Relaxed structures: SiC

Biaxial strain was applied to SiC in the (11-20) plane. Positive strain is tensile. The atoms and the rest of the lattice relaxed, so that the only stress is the imposed one.

SiC (P3m1), relaxed in BEEF-vdW (VASP):
{"group": "P3m1", "cell": {"a": 3.09, "c": 12.64}, "sites": [["C", "1a", 0, 0, 0.1499], ["C", "1a", 0, 0, 0.5508], ["C", "1b", "1/3", "2/3", 0.3504], ["C", "1b", "1/3", "2/3", 0.7504], ["C", "1c", "2/3", "1/3", 0.9502], ["Si", "1a", 0, 0, 0.4004], ["Si", "1a", 0, 0, 0.9999], ["Si", "1b", "1/3", "2/3", 0.2], ["Si", "1b", "1/3", "2/3", 0.6005], ["Si", "1c", "2/3", "1/3", 0.8002]]}

SiC (P3m1), -1.5% biaxial strain in the (11-20) plane, relaxed in HSE06 (our DFT code):
{"group": "Cm", "cell": {"a": 5.243, "b": 3.089, "c": 12.38, "beta": 90.0}, "sites": [["C", "2a", 0.0011, 0, 0.1502], ["C", "2a", 0.1662, 0.5, 0.9504], ["C", "2a", 0.3314, 0, 0.7506], ["C", "2a", 0.3358, 0, 0.3507], ["C", "2a", 0.4965, 0.5, 0.551], ["Si", "2a", 0.0002, 0, 0.4002], ["Si", "2a", 0.0012, 0, 0.9997], ["Si", "2a", 0.1664, 0.5, 0.7999], ["Si", "2a", 0.3317, 0, 0.6001], ["Si", "2a", 0.3361, 0, 0.1999]]}

SiC (P3m1), -1.5% biaxial strain in the (11-20) plane, relaxed in PBEsol (our DFT code):
{"group": "Cm", "cell": {"a": 5.252, "b": 3.096, "c": 12.404, "beta": 90.0}, "sites": [["C", "2a", 0.0011, 0, 0.1502], ["C", "2a", 0.1662, 0.5, 0.9504], ["C", "2a", 0.3313, 0, 0.7506], ["C", "2a", 0.3359, 0, 0.3507], ["C", "2a", 0.4964, 0.5, 0.551], ["Si", "2a", 0.0002, 0, 0.4002], ["Si", "2a", 0.0013, 0, 0.9997], ["Si", "2a", 0.1664, 0.5, 0.7999], ["Si", "2a", 0.3316, 0, 0.6002], ["Si", "2a", 0.3362, 0, 0.1998]]}

SiC (P3m1), -1.5% biaxial strain in the (11-20) plane, relaxed in r2SCAN (our DFT code):
{"group": "Cm", "cell": {"a": 5.252, "b": 3.093, "c": 12.404, "beta": 90.0}, "sites": [["C", "2a", 0.0011, 0, 0.1501], ["C", "2a", 0.1663, 0.5, 0.9504], ["C", "2a", 0.3315, 0, 0.7506], ["C", "2a", 0.3357, 0, 0.3506], ["C", "2a", 0.4967, 0.5, 0.551], ["Si", "2a", 0.0002, 0, 0.4002], ["Si", "2a", 0.0012, 0, 0.9997], ["Si", "2a", 0.1664, 0.5, 0.8], ["Si", "2a", 0.3317, 0, 0.6002], ["Si", "2a", 0.336, 0, 0.1998]]}

SiC (P3m1), -1.5% biaxial strain in the (11-20) plane, relaxed in BEEF-vdW (VASP):
{"group": "Cm", "cell": {"a": 5.271, "b": 3.104, "c": 12.451, "beta": 90.0}, "sites": [["C", "2a", 0.001, 0, 0.1501], ["C", "2a", 0.1663, 0.5, 0.9504], ["C", "2a", 0.3315, 0, 0.7506], ["C", "2a", 0.3357, 0, 0.3506], ["C", "2a", 0.4967, 0.5, 0.551], ["Si", "2a", 0.0002, 0, 0.4002], ["Si", "2a", 0.0012, 0, 0.9997], ["Si", "2a", 0.1664, 0.5, 0.8], ["Si", "2a", 0.3317, 0, 0.6002], ["Si", "2a", 0.3359, 0, 0.1998]]}

SiC (P3m1), -1.5% biaxial strain in the (11-20) plane, relaxed in r2SCAN+D3(BJ)-ATM (our DFT code):
{"group": "Cm", "cell": {"a": 5.239, "b": 3.086, "c": 12.374, "beta": 90.0}, "sites": [["C", "2a", 0.0011, 0, 0.1501], ["C", "2a", 0.1663, 0.5, 0.9504], ["C", "2a", 0.3315, 0, 0.7506], ["C", "2a", 0.3358, 0, 0.3506], ["C", "2a", 0.4966, 0.5, 0.551], ["Si", "2a", 0.0002, 0, 0.4002], ["Si", "2a", 0.0012, 0, 0.9997], ["Si", "2a", 0.1664, 0.5, 0.8], ["Si", "2a", 0.3317, 0, 0.6002], ["Si", "2a", 0.336, 0, 0.1998]]}

SiC (P3m1), -1.5% biaxial strain in the (11-20) plane, relaxed in HSEsol (our DFT code):
{"group": "Cm", "cell": {"a": 5.226, "b": 3.079, "c": 12.338, "beta": 90.0}, "sites": [["C", "2a", 0.0011, 0, 0.1502], ["C", "2a", 0.1662, 0.5, 0.9505], ["C", "2a", 0.3314, 0, 0.7506], ["C", "2a", 0.3359, 0, 0.3507], ["C", "2a", 0.4964, 0.5, 0.551], ["Si", "2a", 0.0002, 0, 0.4002], ["Si", "2a", 0.0013, 0, 0.9997], ["Si", "2a", 0.1665, 0.5, 0.7999], ["Si", "2a", 0.3316, 0, 0.6001], ["Si", "2a", 0.3362, 0, 0.1999]]}

SiC (P3m1), +1.5% biaxial strain in the (11-20) plane, relaxed in HSE06 (our DFT code):
{"group": "Cm", "cell": {"a": 5.403, "b": 3.06, "c": 12.757, "beta": 90.0}, "sites": [["C", "2a", 0.0008, 0, 0.8502], ["C", "2a", 0.1652, 0.5, 0.2498], ["C", "2a", 0.1686, 0.5, 0.6497], ["C", "2a", 0.333, 0, 0.0499], ["C", "2a", 0.4974, 0.5, 0.4494], ["Si", "2a", 0.0001, 0, 0.5995], ["Si", "2a", 0.0009, 0, 0.9999], ["Si", "2a", 0.1654, 0.5, 0.3994], ["Si", "2a", 0.1687, 0.5, 0.7998], ["Si", "2a", 0.3332, 0, 0.1997]]}

SiC (P3m1), +1.5% biaxial strain in the (11-20) plane, relaxed in BEEF-vdW (VASP):
{"group": "Cm", "cell": {"a": 5.432, "b": 3.078, "c": 12.83, "beta": 90.0}, "sites": [["C", "2a", 0.0007, 0, 0.8502], ["C", "2a", 0.1653, 0.5, 0.2497], ["C", "2a", 0.1685, 0.5, 0.6498], ["C", "2a", 0.333, 0, 0.0499], ["C", "2a", 0.4976, 0.5, 0.4494], ["Si", "2a", 0.0002, 0, 0.5995], ["Si", "2a", 0.0008, 0, 0.9999], ["Si", "2a", 0.1655, 0.5, 0.3994], ["Si", "2a", 0.1685, 0.5, 0.7999], ["Si", "2a", 0.3331, 0, 0.1996]]}

SiC (P3m1), +1.5% biaxial strain in the (11-20) plane, relaxed in r2SCAN+D3(BJ)-ATM (our DFT code):
{"group": "Cm", "cell": {"a": 5.398, "b": 3.059, "c": 12.751, "beta": 90.0}, "sites": [["C", "2a", 0.0008, 0, 0.8502], ["C", "2a", 0.1653, 0.5, 0.2497], ["C", "2a", 0.1686, 0.5, 0.6498], ["C", "2a", 0.333, 0, 0.0499], ["C", "2a", 0.4975, 0.5, 0.4494], ["Si", "2a", 0.0002, 0, 0.5995], ["Si", "2a", 0.0009, 0, 0.9999], ["Si", "2a", 0.1654, 0.5, 0.3994], ["Si", "2a", 0.1686, 0.5, 0.7998], ["Si", "2a", 0.3331, 0, 0.1996]]}

SiC (P3m1), +1.5% biaxial strain in the (11-20) plane, relaxed in HSEsol (our DFT code):
{"group": "Cm", "cell": {"a": 5.385, "b": 3.049, "c": 12.714, "beta": 90.0}, "sites": [["C", "2a", 0.0008, 0, 0.8502], ["C", "2a", 0.1652, 0.5, 0.2498], ["C", "2a", 0.1687, 0.5, 0.6497], ["C", "2a", 0.333, 0, 0.0499], ["C", "2a", 0.4973, 0.5, 0.4494], ["Si", "2a", 0.0001, 0, 0.5995], ["Si", "2a", 0.001, 0, 0.9999], ["Si", "2a", 0.1654, 0.5, 0.3994], ["Si", "2a", 0.1688, 0.5, 0.7998], ["Si", "2a", 0.3332, 0, 0.1996]]}

SiC (P3m1), +3% biaxial strain in the (11-20) plane, relaxed in HSE06 (our DFT code):
{"group": "Cm", "cell": {"a": 5.483, "b": 3.05, "c": 12.946, "beta": 90.0}, "sites": [["C", "2a", 0.0013, 0, 0.8503], ["C", "2a", 0.1642, 0.5, 0.2499], ["C", "2a", 0.1701, 0.5, 0.6498], ["C", "2a", 0.3327, 0, 0.05], ["C", "2a", 0.4956, 0.5, 0.4495], ["Si", "2a", 0.0003, 0, 0.5994], ["Si", "2a", 0.0015, 0, 0.9998], ["Si", "2a", 0.1645, 0.5, 0.3993], ["Si", "2a", 0.17, 0.5, 0.7997], ["Si", "2a", 0.333, 0, 0.1996]]}

SiC (P3m1), +3% biaxial strain in the (11-20) plane, relaxed in PBEsol (our DFT code):
{"group": "Cm", "cell": {"a": 5.492, "b": 3.054, "c": 12.971, "beta": 90.0}, "sites": [["C", "2a", 0.0013, 0, 0.8503], ["C", "2a", 0.1641, 0.5, 0.2499], ["C", "2a", 0.1702, 0.5, 0.6499], ["C", "2a", 0.3327, 0, 0.0501], ["C", "2a", 0.4954, 0.5, 0.4495], ["Si", "2a", 0.0003, 0, 0.5994], ["Si", "2a", 0.0016, 0, 0.9998], ["Si", "2a", 0.1645, 0.5, 0.3992], ["Si", "2a", 0.1703, 0.5, 0.7997], ["Si", "2a", 0.333, 0, 0.1995]]}

SiC (P3m1), +3% biaxial strain in the (11-20) plane, relaxed in r2SCAN (our DFT code):
{"group": "Cm", "cell": {"a": 5.491, "b": 3.056, "c": 12.971, "beta": 90.0}, "sites": [["C", "2a", 0.0013, 0, 0.8503], ["C", "2a", 0.1644, 0.5, 0.2498], ["C", "2a", 0.17, 0.5, 0.6498], ["C", "2a", 0.3328, 0, 0.05], ["C", "2a", 0.4958, 0.5, 0.4494], ["Si", "2a", 0.0004, 0, 0.5994], ["Si", "2a", 0.0014, 0, 0.9998], ["Si", "2a", 0.1645, 0.5, 0.3993], ["Si", "2a", 0.1699, 0.5, 0.7998], ["Si", "2a", 0.3329, 0, 0.1996]]}

SiC (P3m1), +3% biaxial strain in the (11-20) plane, relaxed in LDA (VASP):
{"group": "Cm", "cell": {"a": 5.471, "b": 3.042, "c": 12.922, "beta": 90.0}, "sites": [["C", "2a", 0.0014, 0, 0.8504], ["C", "2a", 0.1641, 0.5, 0.2499], ["C", "2a", 0.1702, 0.5, 0.6499], ["C", "2a", 0.3327, 0, 0.0501], ["C", "2a", 0.4954, 0.5, 0.4495], ["Si", "2a", 0.0002, 0, 0.5993], ["Si", "2a", 0.0017, 0, 0.9998], ["Si", "2a", 0.1645, 0.5, 0.3992], ["Si", "2a", 0.1703, 0.5, 0.7997], ["Si", "2a", 0.333, 0, 0.1995]]}

SiC (P3m1), +3% biaxial strain in the (11-20) plane, relaxed in BEEF-vdW (VASP):
{"group": "Cm", "cell": {"a": 5.512, "b": 3.069, "c": 13.02, "beta": 90.0}, "sites": [["C", "2a", 0.0012, 0, 0.8503], ["C", "2a", 0.1644, 0.5, 0.2498], ["C", "2a", 0.17, 0.5, 0.6498], ["C", "2a", 0.3328, 0, 0.05], ["C", "2a", 0.4959, 0.5, 0.4495], ["Si", "2a", 0.0004, 0, 0.5994], ["Si", "2a", 0.0013, 0, 0.9998], ["Si", "2a", 0.1646, 0.5, 0.3993], ["Si", "2a", 0.1698, 0.5, 0.7998], ["Si", "2a", 0.333, 0, 0.1996]]}

SiC (P3m1), +3% biaxial strain in the (11-20) plane, relaxed in r2SCAN+D3(BJ)-ATM (our DFT code):
{"group": "Cm", "cell": {"a": 5.478, "b": 3.049, "c": 12.939, "beta": 90.0}, "sites": [["C", "2a", 0.0013, 0, 0.8503], ["C", "2a", 0.1643, 0.5, 0.2498], ["C", "2a", 0.17, 0.5, 0.6499], ["C", "2a", 0.3328, 0, 0.05], ["C", "2a", 0.4957, 0.5, 0.4495], ["Si", "2a", 0.0003, 0, 0.5994], ["Si", "2a", 0.0014, 0, 0.9998], ["Si", "2a", 0.1645, 0.5, 0.3993], ["Si", "2a", 0.17, 0.5, 0.7998], ["Si", "2a", 0.3329, 0, 0.1995]]}

SiC (P3m1), +3% biaxial strain in the (11-20) plane, relaxed in HSEsol (our DFT code):
{"group": "Cm", "cell": {"a": 5.464, "b": 3.038, "c": 12.902, "beta": 90.0}, "sites": [["C", "2a", 0.0013, 0, 0.8503], ["C", "2a", 0.1641, 0.5, 0.2499], ["C", "2a", 0.1702, 0.5, 0.6499], ["C", "2a", 0.3327, 0, 0.0501], ["C", "2a", 0.4954, 0.5, 0.4495], ["Si", "2a", 0.0003, 0, 0.5994], ["Si", "2a", 0.0016, 0, 0.9998], ["Si", "2a", 0.1645, 0.5, 0.3993], ["Si", "2a", 0.1702, 0.5, 0.7997], ["Si", "2a", 0.333, 0, 0.1995]]}

SiC (P3m1), +3% biaxial strain in the (11-20) plane, relaxed in WC (SIESTA):
{"group": "Cm", "cell": {"a": 5.522, "b": 3.071, "c": 13.045, "beta": 90.0}, "sites": [["C", "2a", 0.0012, 0, 0.8504], ["C", "2a", 0.164, 0.5, 0.2499], ["C", "2a", 0.1704, 0.5, 0.6499], ["C", "2a", 0.3326, 0, 0.0501], ["C", "2a", 0.4954, 0.5, 0.4495], ["Si", "2a", 0.0003, 0, 0.5993], ["Si", "2a", 0.0016, 0, 0.9997], ["Si", "2a", 0.1646, 0.5, 0.3991], ["Si", "2a", 0.1702, 0.5, 0.7997], ["Si", "2a", 0.3331, 0, 0.1995]]}

SiC (P3m1), +3% biaxial strain in the (11-20) plane, other dimensions held, relaxed in HSE06 (our DFT code):
{"group": "Cm", "cell": {"a": 5.483, "b": 3.073, "c": 12.946, "beta": 90.0}, "sites": [["C", "2a", 0.001, 0, 0.8502], ["C", "2a", 0.1648, 0.5, 0.2498], ["C", "2a", 0.1694, 0.5, 0.6498], ["C", "2a", 0.3329, 0, 0.05], ["C", "2a", 0.4965, 0.5, 0.4494], ["Si", "2a", 0.0003, 0, 0.5995], ["Si", "2a", 0.0012, 0, 0.9998], ["Si", "2a", 0.1649, 0.5, 0.3994], ["Si", "2a", 0.1693, 0.5, 0.7998], ["Si", "2a", 0.333, 0, 0.1996]]}

SiC (P3m1), +3% biaxial strain in the (11-20) plane, other dimensions held, relaxed in PBEsol (our DFT code):
{"group": "Cm", "cell": {"a": 5.492, "b": 3.079, "c": 12.971, "beta": 90.0}, "sites": [["C", "2a", 0.0011, 0, 0.8503], ["C", "2a", 0.1647, 0.5, 0.2498], ["C", "2a", 0.1695, 0.5, 0.6498], ["C", "2a", 0.3328, 0, 0.05], ["C", "2a", 0.4964, 0.5, 0.4494], ["Si", "2a", 0.0003, 0, 0.5994], ["Si", "2a", 0.0012, 0, 0.9998], ["Si", "2a", 0.1649, 0.5, 0.3993], ["Si", "2a", 0.1694, 0.5, 0.7998], ["Si", "2a", 0.3331, 0, 0.1996]]}

SiC (P3m1), +3% biaxial strain in the (11-20) plane, other dimensions held, relaxed in r2SCAN (our DFT code):
{"group": "Cm", "cell": {"a": 5.491, "b": 3.078, "c": 12.971, "beta": 90.0}, "sites": [["C", "2a", 0.0011, 0, 0.8503], ["C", "2a", 0.1648, 0.5, 0.2498], ["C", "2a", 0.1693, 0.5, 0.6498], ["C", "2a", 0.3329, 0, 0.05], ["C", "2a", 0.4967, 0.5, 0.4494], ["Si", "2a", 0.0003, 0, 0.5995], ["Si", "2a", 0.0011, 0, 0.9999], ["Si", "2a", 0.1649, 0.5, 0.3993], ["Si", "2a", 0.1692, 0.5, 0.7998], ["Si", "2a", 0.333, 0, 0.1996]]}

SiC (P3m1), +3% biaxial strain in the (11-20) plane, other dimensions held, relaxed in BEEF-vdW (VASP):
{"group": "Cm", "cell": {"a": 5.512, "b": 3.09, "c": 13.02, "beta": 90.0}, "sites": [["C", "2a", 0.001, 0, 0.8503], ["C", "2a", 0.1648, 0.5, 0.2498], ["C", "2a", 0.1694, 0.5, 0.6498], ["C", "2a", 0.3329, 0, 0.05], ["C", "2a", 0.4967, 0.5, 0.4494], ["Si", "2a", 0.0004, 0, 0.5995], ["Si", "2a", 0.0011, 0, 0.9999], ["Si", "2a", 0.165, 0.5, 0.3993], ["Si", "2a", 0.1692, 0.5, 0.7998], ["Si", "2a", 0.333, 0, 0.1996]]}

SiC (P3m1), +3% biaxial strain in the (11-20) plane, other dimensions held, relaxed in r2SCAN+D3(BJ)-ATM (our DFT code):
{"group": "Cm", "cell": {"a": 5.478, "b": 3.071, "c": 12.939, "beta": 90.0}, "sites": [["C", "2a", 0.0011, 0, 0.8503], ["C", "2a", 0.1648, 0.5, 0.2498], ["C", "2a", 0.1694, 0.5, 0.6498], ["C", "2a", 0.3329, 0, 0.05], ["C", "2a", 0.4966, 0.5, 0.4494], ["Si", "2a", 0.0003, 0, 0.5994], ["Si", "2a", 0.0011, 0, 0.9999], ["Si", "2a", 0.1649, 0.5, 0.3993], ["Si", "2a", 0.1693, 0.5, 0.7998], ["Si", "2a", 0.333, 0, 0.1996]]}

SiC (P3m1), +3% biaxial strain in the (11-20) plane, other dimensions held, relaxed in HSEsol (our DFT code):
{"group": "Cm", "cell": {"a": 5.464, "b": 3.063, "c": 12.902, "beta": 90.0}, "sites": [["C", "2a", 0.0011, 0, 0.8503], ["C", "2a", 0.1647, 0.5, 0.2498], ["C", "2a", 0.1694, 0.5, 0.6498], ["C", "2a", 0.3329, 0, 0.05], ["C", "2a", 0.4964, 0.5, 0.4494], ["Si", "2a", 0.0003, 0, 0.5995], ["Si", "2a", 0.0012, 0, 0.9998], ["Si", "2a", 0.1649, 0.5, 0.3994], ["Si", "2a", 0.1694, 0.5, 0.7998], ["Si", "2a", 0.3331, 0, 0.1996]]}
